NaLiAg2Te2 (P-3m1)

NaLiAg2Te2 was modelled from NaLiAu2Te2 (P-3m1; itself made from NaAuTe by substitution) by replacing Au by Ag.

Structure relaxed by PBE in the program GPAW. Relaxed separately: the machine-learned potential PET-OMat-S.

Computing times, on virtual CPUs of a shared server
Method | k-points | One run
PBE (GPAW) | 9×9×5 | 2.3 min on 2 CPUs
PET-OMat-S | n/a | under 1 s on 1 CPU
One run is the wall time to compute the 6-atom cell from scratch, at fixed geometry with those k-points, plus any analysis of its bands, orbitals and charges, which differs between methods.

A machine-learned potential finds that this structure, once disturbed, distorts and gains at least 11 meV per atom. Spin-orbit coupling is left out of the properties listed below, though the crystal holds Te.

Band gap (eV): PBE gives 0.53
Formation energy (eV/atom): PBE gives −0.534, PET-OMat-S gives −0.548
Volume per atom (Å³): PBE gives 24.58, PET-OMat-S gives 24.61

In PBE the gap is direct; the valence edge is mainly Te p and Ag d; the conduction edge is mainly Te s and Ag s.

At 0 K, PET-OMat-S finds it unstable against strain.

data_NaLiAg2Te2
_symmetry_space_group_name_H-M 'P-3m1'
_symmetry_Int_Tables_number 164
_cell_length_a 4.66
_cell_length_b 4.66
_cell_length_c 7.841
_cell_angle_alpha 90
_cell_angle_beta 90
_cell_angle_gamma 120
loop_
_atom_site_label
_atom_site_fract_x
_atom_site_fract_y
_atom_site_fract_z
Li1 0 0 0.5
Na1 0 0 0
Te1 0.6667 0.3333 0.2479
Ag1 0.3333 0.6667 0.3723

Na has 6 Te at 3.32 Å.